Relaxed structures: Ba2YCu4O8

The amount of Co in Ba2YCu4O8 was varied, by putting it in place of one Cu atom (site 1 of 2) in cells of 30 and 15 atoms. In each cell the atoms and the lattice relaxed.

Ba2YCu4O8 (Cmmm), relaxed in r2SCAN+rVV10:
{"group": "Cmmm", "cell": {"a": 3.852, "b": 26.881, "c": 3.831}, "sites": [["Ba", "4i", 0, 0.1356, 0], ["Cu", "4j", 0, 0.2874, 0.5], ["Cu", "4j", 0, 0.4387, 0.5], ["O", "4i", 0, 0.4472, 0], ["O", "4j", 0, 0.0528, 0.5], ["O", "4j", 0, 0.2178, 0.5], ["O", "4j", 0, 0.3551, 0.5], ["Y", "2a", 0, 0, 0]]}

Co substituting for Cu (site 1 of 2) in Ba2YCu4O8 (Cmmm), 12.5% Co, spin-polarized, relaxed in r2SCAN:
30
Lattice="-3.8517 0.0001 3.8558 3.8517 -0.0001 3.8558 1.9257 13.6445 0" pbc="T T T"
O 0.001 1.435 1.928
Cu 1.926 1.658 1.928
O 1.94 3.965 1.928
Cu 1.938 5.786 1.928
O 0 5.938 1.928
O 1.847 7.655 1.928
Co 0 7.784 1.928
O 0 9.565 1.928
Cu 0 12.068 1.928
O 1.921 12.226 1.928
O 0 12.216 3.849
Y 0 0.017 3.856
Y 3.852 0.016 3.856
O -1.926 1.441 3.856
O 1.926 1.441 3.856
Ba 0 3.67 3.857
Ba 3.852 3.67 3.854
Ba -1.926 10.009 3.856
Ba 1.926 10.009 3.856
O 3.852 12.216 3.863
O -0.001 1.43 5.784
Cu 1.926 1.66 5.784
O 1.911 3.965 5.784
Cu 1.913 5.786 5.784
O 0 5.96 5.784
O 2.005 7.655 5.784
Cu 0 7.86 5.784
O 0 9.694 5.784
Cu 0 12.004 5.784
O 1.93 12.224 5.784

Co substituting for Cu (site 1 of 2) in Ba2YCu4O8 (Cmmm), 12.5% Co, spin-polarized, relaxed in PBEsol:
30
Lattice="-3.8377 0 3.8279 3.8377 0 3.8279 1.9188 13.5096 0" pbc="T T T"
O 0 1.418 1.914
Cu 1.918 1.657 1.914
O 1.929 3.894 1.914
Cu 1.931 5.718 1.914
O 0 5.909 1.914
O 1.827 7.585 1.914
Co 0 7.748 1.914
O 0 9.502 1.914
Cu 0 11.953 1.914
O 1.91 12.088 1.914
Y 0 0.016 3.828
Y 3.838 0.016 3.828
O -1.919 1.42 3.828
O 1.919 1.42 3.828
Ba 0 3.635 3.832
Ba 3.838 3.635 3.824
Ba -1.919 9.914 3.828
Ba 1.919 9.914 3.828
O 0 12.08 3.818
O 3.838 12.08 3.838
O 0 1.417 5.742
Cu 1.919 1.652 5.742
O 1.909 3.896 5.742
Cu 1.907 5.719 5.742
O 0 5.907 5.742
O 2.011 7.585 5.742
Cu 0 7.795 5.742
O 0 9.627 5.742
Cu 0 11.847 5.742
O 1.928 12.088 5.742

Co substituting for Cu (site 1 of 2) in Ba2YCu4O8 (Cmmm), 12.5% Co, spin-polarized, relaxed in r2SCAN+rVV10:
30
Lattice="-3.8479 0 3.8382 3.8479 0 3.8382 1.9239 13.538 0" pbc="T T T"
O 0.001 1.431 1.919
Cu 1.924 1.654 1.919
O 1.936 3.921 1.919
Cu 1.936 5.739 1.919
O 0 5.885 1.919
O 1.845 7.607 1.919
Co 0 7.729 1.919
O 0 9.509 1.919
Cu 0 11.963 1.919
O 1.919 12.121 1.919
Y 0 0.015 3.838
Y 3.848 0.015 3.838
O -1.924 1.434 3.838
O 1.924 1.434 3.838
Ba 0 3.646 3.84
Ba 3.848 3.646 3.837
Ba -1.924 9.925 3.838
Ba 1.924 9.925 3.838
O 0 12.115 3.831
O 3.848 12.115 3.845
O -0.001 1.427 5.757
Cu 1.924 1.656 5.757
O 1.911 3.92 5.757
Cu 1.911 5.739 5.757
O 0 5.903 5.757
O 2.003 7.607 5.757
Cu 0 7.8 5.757
O 0 9.631 5.757
Cu 0 11.899 5.757
O 1.929 12.12 5.757

Co substituting for Cu (site 1 of 2) in Ba2YCu4O8 (Cmmm), 25% Co, spin-polarized, relaxed in r2SCAN:
15
Lattice="0 0 -3.856 -3.8401 0 0 -1.92 13.6883 0" pbc="T T T"
O -3.84 1.429 -1.928
Cu -1.92 1.654 -1.928
O -1.92 3.972 -1.928
Cu -1.92 5.802 -1.928
O -3.84 5.988 -1.928
O -1.92 7.692 -1.928
Co -3.84 7.832 -1.928
O -3.84 9.62 -1.928
Cu -3.84 12.113 -1.928
O -1.92 12.265 -1.928
Y -3.84 0.022 0
O -1.92 1.435 0
Ba -3.84 3.679 0
Ba -1.92 10.063 0
O -3.84 12.252 0

Co substituting for Cu (site 1 of 2) in Ba2YCu4O8 (Cmmm), 25% Co, spin-polarized, relaxed in PBEsol:
15
Lattice="0 0 -3.8471 -3.8195 0 0 -1.9098 13.4755 0" pbc="T T T"
O -3.82 1.406 -1.924
Cu -1.91 1.622 -1.924
O -1.91 3.895 -1.924
Cu -1.91 5.72 -1.924
O -3.82 5.927 -1.924
O -1.91 7.61 -1.924
Co -3.82 7.746 -1.924
O -3.82 9.495 -1.924
Cu -3.82 11.911 -1.924
O -1.91 12.048 -1.924
Y -3.82 0.009 0
O -1.91 1.416 0
Ba -3.82 3.602 0
Ba -1.91 9.889 0
O -3.82 12.033 0

Co substituting for Cu (site 1 of 2) in Ba2YCu4O8 (Cmmm), 25% Co, spin-polarized, relaxed in r2SCAN+rVV10:
15
Lattice="0 0 -3.8399 -3.8319 0 0 -1.9159 13.5473 0" pbc="T T T"
O -3.832 1.423 -1.92
Cu -1.916 1.651 -1.92
O -1.916 3.92 -1.92
Cu -1.916 5.748 -1.92
O -3.832 5.921 -1.92
O -1.916 7.632 -1.92
Co -3.832 7.763 -1.92
O -3.832 9.547 -1.92
Cu -3.832 11.955 -1.92
O -1.916 12.127 -1.92
Y -3.832 0.017 0
O -1.916 1.426 0
Ba -3.832 3.654 0
Ba -1.916 9.934 0
O -3.832 12.114 0

Co substituting for Cu (site 1 of 2) in Ba2YCu4O8 (Cmmm), 25% Co, spin-polarized, relaxed in HSE06 (doubtful: the cells may be in different spin or electronic states, so their differences needn't come from the stated change):
15
Lattice="0 0 -3.86 -3.8661 0 0 -1.933 13.737 0" pbc="T T T"
O -3.866 1.419 -1.93
Cu -1.933 1.7 -1.93
O -1.933 4.019 -1.93
Cu -1.933 5.841 -1.93
O -3.866 5.99 -1.93
O -1.933 7.721 -1.93
Co -3.866 7.848 -1.93
O -3.866 9.658 -1.93
Cu -3.866 12.088 -1.93
O -1.933 12.319 -1.93
Y -3.866 0.028 0
O -1.933 1.417 0
Ba -3.866 3.67 0
Ba -1.933 10.137 0
O -3.866 12.304 0
